Relaxed structures: SrMgCu2Zn2

In SrMgCu2Zn2, every Zn atom was replaced by Ag, Cd or Hg. Each began in the structure of SrMgCu2Zn2, and the atoms and the lattice relaxed within its symmetry.

SrMgCu2Zn2 (P-3m1), relaxed in r2SCAN (our DFT code):
{"group": "P-3m1", "cell": {"a": 4.308, "c": 7.232}, "sites": [["Cu", "2d", "1/3", "2/3", 0.3263], ["Mg", "1b", 0, 0, 0.5], ["Sr", "1a", 0, 0, 0], ["Zn", "2d", "1/3", "2/3", 0.6836]]}

SrMgCu2Zn2 (P-3m1), relaxed in LDA (GPAW):
{"group": "P-3m1", "cell": {"a": 4.228, "c": 7.019}, "sites": [["Cu", "2d", "1/3", "2/3", 0.3231], ["Mg", "1b", 0, 0, 0.5], ["Sr", "1a", 0, 0, 0], ["Zn", "2d", "1/3", "2/3", 0.6859]]}

SrMgCu2Zn2 (P-3m1), relaxed in r2SCAN-L (VASP):
{"group": "P-3m1", "cell": {"a": 4.318, "c": 7.203}, "sites": [["Cu", "2d", "1/3", "2/3", 0.3239], ["Mg", "1b", 0, 0, 0.5], ["Sr", "1a", 0, 0, 0], ["Zn", "2d", "1/3", "2/3", 0.6878]]}

SrMgCu2Zn2 (P-3m1), relaxed in r2SCAN+SOC (our DFT code):
{"group": "P-3m1", "cell": {"a": 4.308, "c": 7.232}, "sites": [["Cu", "2d", "1/3", "2/3", 0.3263], ["Mg", "1b", 0, 0, 0.5], ["Sr", "1a", 0, 0, 0], ["Zn", "2d", "1/3", "2/3", 0.6836]]}

SrMgCu2Zn2 (P-3m1), relaxed in HSE06 (our DFT code):
{"group": "P-3m1", "cell": {"a": 4.404, "c": 7.208}, "sites": [["Cu", "2d", "1/3", "2/3", 0.3236], ["Mg", "1b", 0, 0, 0.5], ["Sr", "1a", 0, 0, 0], ["Zn", "2d", "1/3", "2/3", 0.6841]]}

SrMgCu2Zn2 (P-3m1), relaxed in HSE12s (our DFT code):
{"group": "P-3m1", "cell": {"a": 4.427, "c": 7.241}, "sites": [["Cu", "2d", "1/3", "2/3", 0.3233], ["Mg", "1b", 0, 0, 0.5], ["Sr", "1a", 0, 0, 0], ["Zn", "2d", "1/3", "2/3", 0.6843]]}

SrMgCu2Ag2 (P-3m1), relaxed in PBEsol (our DFT code):
{"group": "P-3m1", "cell": {"a": 4.424, "c": 7.093}, "sites": [["Ag", "2d", "1/3", "2/3", 0.6915], ["Cu", "2d", "1/3", "2/3", 0.3136], ["Mg", "1b", 0, 0, 0.5], ["Sr", "1a", 0, 0, 0]]}

SrMgCu2Ag2 (P-3m1), relaxed in r2SCAN-L (VASP):
{"group": "P-3m1", "cell": {"a": 4.48, "c": 7.167}, "sites": [["Ag", "2d", "1/3", "2/3", 0.691], ["Cu", "2d", "1/3", "2/3", 0.3116], ["Mg", "1b", 0, 0, 0.5], ["Sr", "1a", 0, 0, 0]]}

SrMgCu2Ag2 (P-3m1), relaxed in r2SCAN+SOC (our DFT code):
{"group": "P-3m1", "cell": {"a": 4.448, "c": 7.215}, "sites": [["Ag", "2d", "1/3", "2/3", 0.6904], ["Cu", "2d", "1/3", "2/3", 0.3165], ["Mg", "1b", 0, 0, 0.5], ["Sr", "1a", 0, 0, 0]]}

SrMgCu2Ag2 (P-3m1), relaxed in HSE06 (our DFT code):
{"group": "P-3m1", "cell": {"a": 4.524, "c": 7.228}, "sites": [["Ag", "2d", "1/3", "2/3", 0.6884], ["Cu", "2d", "1/3", "2/3", 0.3144], ["Mg", "1b", 0, 0, 0.5], ["Sr", "1a", 0, 0, 0]]}

SrMgCu2Ag2 (P-3m1), relaxed in HSE12s (our DFT code):
{"group": "P-3m1", "cell": {"a": 4.543, "c": 7.252}, "sites": [["Ag", "2d", "1/3", "2/3", 0.6878], ["Cu", "2d", "1/3", "2/3", 0.3144], ["Mg", "1b", 0, 0, 0.5], ["Sr", "1a", 0, 0, 0]]}

SrMgCu2Cd2 (P-3m1), relaxed in PBEsol (our DFT code):
{"group": "P-3m1", "cell": {"a": 4.524, "c": 7.232}, "sites": [["Cd", "2d", "1/3", "2/3", 0.6939], ["Cu", "2d", "1/3", "2/3", 0.3138], ["Mg", "1b", 0, 0, 0.5], ["Sr", "1a", 0, 0, 0]]}

SrMgCu2Cd2 (P-3m1), relaxed in r2SCAN-L (VASP):
{"group": "P-3m1", "cell": {"a": 4.582, "c": 7.35}, "sites": [["Cd", "2d", "1/3", "2/3", 0.6937], ["Cu", "2d", "1/3", "2/3", 0.314], ["Mg", "1b", 0, 0, 0.5], ["Sr", "1a", 0, 0, 0]]}

SrMgCu2Cd2 (P-3m1), relaxed in r2SCAN+SOC (our DFT code):
{"group": "P-3m1", "cell": {"a": 4.542, "c": 7.396}, "sites": [["Cd", "2d", "1/3", "2/3", 0.692], ["Cu", "2d", "1/3", "2/3", 0.3187], ["Mg", "1b", 0, 0, 0.5], ["Sr", "1a", 0, 0, 0]]}

SrMgCu2Cd2 (P-3m1), relaxed in HSE06 (our DFT code):
{"group": "P-3m1", "cell": {"a": 4.624, "c": 7.373}, "sites": [["Cd", "2d", "1/3", "2/3", 0.6913], ["Cu", "2d", "1/3", "2/3", 0.3147], ["Mg", "1b", 0, 0, 0.5], ["Sr", "1a", 0, 0, 0]]}

SrMgCu2Cd2 (P-3m1), relaxed in HSE12s (our DFT code):
{"group": "P-3m1", "cell": {"a": 4.643, "c": 7.402}, "sites": [["Cd", "2d", "1/3", "2/3", 0.6913], ["Cu", "2d", "1/3", "2/3", 0.3146], ["Mg", "1b", 0, 0, 0.5], ["Sr", "1a", 0, 0, 0]]}

SrMgCu2Hg2 (P-3m1), relaxed in PBEsol (our DFT code):
{"group": "P-3m1", "cell": {"a": 4.502, "c": 7.203}, "sites": [["Cu", "2d", "1/3", "2/3", 0.3187], ["Hg", "2d", "1/3", "2/3", 0.7037], ["Mg", "1b", 0, 0, 0.5], ["Sr", "1a", 0, 0, 0]]}

SrMgCu2Hg2 (P-3m1), relaxed in LDA (GPAW):
{"group": "P-3m1", "cell": {"a": 4.451, "c": 7.115}, "sites": [["Cu", "2d", "1/3", "2/3", 0.3185], ["Hg", "2d", "1/3", "2/3", 0.7034], ["Mg", "1b", 0, 0, 0.5], ["Sr", "1a", 0, 0, 0]]}

SrMgCu2Hg2 (P-3m1), relaxed in r2SCAN-L (VASP):
{"group": "P-3m1", "cell": {"a": 4.564, "c": 7.311}, "sites": [["Cu", "2d", "1/3", "2/3", 0.3226], ["Hg", "2d", "1/3", "2/3", 0.7082], ["Mg", "1b", 0, 0, 0.5], ["Sr", "1a", 0, 0, 0]]}

SrMgCu2Hg2 (P-3m1), relaxed in r2SCAN+SOC (our DFT code):
{"group": "P-3m1", "cell": {"a": 4.508, "c": 7.308}, "sites": [["Cu", "2d", "1/3", "2/3", 0.3226], ["Hg", "2d", "1/3", "2/3", 0.7026], ["Mg", "1b", 0, 0, 0.5], ["Sr", "1a", 0, 0, 0]]}

SrMgCu2Hg2 (P-3m1), relaxed in HSE06 (our DFT code):
{"group": "P-3m1", "cell": {"a": 4.589, "c": 7.324}, "sites": [["Cu", "2d", "1/3", "2/3", 0.3209], ["Hg", "2d", "1/3", "2/3", 0.7021], ["Mg", "1b", 0, 0, 0.5], ["Sr", "1a", 0, 0, 0]]}

SrMgCu2Hg2 (P-3m1), relaxed in HSE12s (our DFT code):
{"group": "P-3m1", "cell": {"a": 4.605, "c": 7.346}, "sites": [["Cu", "2d", "1/3", "2/3", 0.3212], ["Hg", "2d", "1/3", "2/3", 0.7023], ["Mg", "1b", 0, 0, 0.5], ["Sr", "1a", 0, 0, 0]]}

SrMgCu2Ag2 (P-3m1), held on the lattice of SrMgCu2Zn2, relaxed in r2SCAN (our DFT code):
{"group": "P-3m1", "cell": {"a": 4.308, "c": 7.232}, "sites": [["Ag", "2d", "1/3", "2/3", 0.6949], ["Cu", "2d", "1/3", "2/3", 0.3157], ["Mg", "1b", 0, 0, 0.5], ["Sr", "1a", 0, 0, 0]]}

SrMgCu2Ag2 (P-3m1), held on the lattice of SrMgCu2Zn2, relaxed in PBEsol (our DFT code):
{"group": "P-3m1", "cell": {"a": 4.291, "c": 7.118}, "sites": [["Ag", "2d", "1/3", "2/3", 0.6955], ["Cu", "2d", "1/3", "2/3", 0.3133], ["Mg", "1b", 0, 0, 0.5], ["Sr", "1a", 0, 0, 0]]}

SrMgCu2Ag2 (P-3m1), held on the lattice of SrMgCu2Zn2, relaxed in r2SCAN-L (VASP):
{"group": "P-3m1", "cell": {"a": 4.319, "c": 7.203}, "sites": [["Ag", "2d", "1/3", "2/3", 0.6963], ["Cu", "2d", "1/3", "2/3", 0.313], ["Mg", "1b", 0, 0, 0.5], ["Sr", "1a", 0, 0, 0]]}

SrMgCu2Ag2 (P-3m1), held on the lattice of SrMgCu2Zn2, relaxed in r2SCAN+SOC (our DFT code):
{"group": "P-3m1", "cell": {"a": 4.308, "c": 7.232}, "sites": [["Ag", "2d", "1/3", "2/3", 0.6948], ["Cu", "2d", "1/3", "2/3", 0.3158], ["Mg", "1b", 0, 0, 0.5], ["Sr", "1a", 0, 0, 0]]}

SrMgCu2Ag2 (P-3m1), held on the lattice of SrMgCu2Zn2, relaxed in HSE06 (our DFT code):
{"group": "P-3m1", "cell": {"a": 4.404, "c": 7.21}, "sites": [["Ag", "2d", "1/3", "2/3", 0.6914], ["Cu", "2d", "1/3", "2/3", 0.3142], ["Mg", "1b", 0, 0, 0.5], ["Sr", "1a", 0, 0, 0]]}

SrMgCu2Ag2 (P-3m1), held on the lattice of SrMgCu2Zn2, relaxed in HSE12s (our DFT code):
{"group": "P-3m1", "cell": {"a": 4.426, "c": 7.243}, "sites": [["Ag", "2d", "1/3", "2/3", 0.6906], ["Cu", "2d", "1/3", "2/3", 0.3143], ["Mg", "1b", 0, 0, 0.5], ["Sr", "1a", 0, 0, 0]]}
